Relaxed structures: Mo6CoIr

Biaxial strain was applied to Mo6CoIr in the (111) plane. Positive strain is tensile. The atoms and the rest of the lattice relaxed, so that the only stress is the imposed one.

Mo6CoIr (Pm-3), spin-polarized, relaxed in PBE (VASP):
{"group": "Pm-3", "cell": {"a": 4.944}, "sites": [["Co", "1a", 0, 0, 0], ["Ir", "1b", 0.5, 0.5, 0.5], ["Mo", "6f", 0, 0.5, 0.2462]]}

Mo6CoIr (Pm-3), -0.75% biaxial strain in the (111) plane, spin-polarized, relaxed in PBE (VASP):
{"group": "R-3", "cell": {"a": 6.939, "c": 8.635}, "sites": [["Co", "3a", 0, 0, 0], ["Ir", "3b", 0, 0, 0.5], ["Mo", "18f", 0.0027, 0.2508, 0.7512]]}

Mo6CoIr (Pm-3), +0.75% biaxial strain in the (111) plane, spin-polarized, relaxed in PBE (VASP):
{"group": "R-3", "cell": {"a": 7.044, "c": 8.494}, "sites": [["Co", "3a", 0, 0, 0], ["Ir", "3b", 0, 0, 0.5], ["Mo", "18f", 0.0025, 0.7507, 0.7514]]}

Mo6CoIr (Pm-3), +1.5% biaxial strain in the (111) plane, spin-polarized, relaxed in PBE (VASP):
{"group": "R-3", "cell": {"a": 7.097, "c": 8.427}, "sites": [["Co", "3a", 0, 0, 0], ["Ir", "3b", 0, 0, 0.5], ["Mo", "18f", 0.0023, 0.75, 0.7515]]}

Mo6CoIr (Pm-3), +1.5% biaxial strain in the (111) plane, other dimensions held, spin-polarized, relaxed in PBE (VASP):
{"group": "R-3", "cell": {"a": 7.097, "c": 8.563}, "sites": [["Co", "3a", 0, 0, 0], ["Ir", "3b", 0, 0, 0.5], ["Mo", "18f", 0.0025, 0.7507, 0.7514]]}
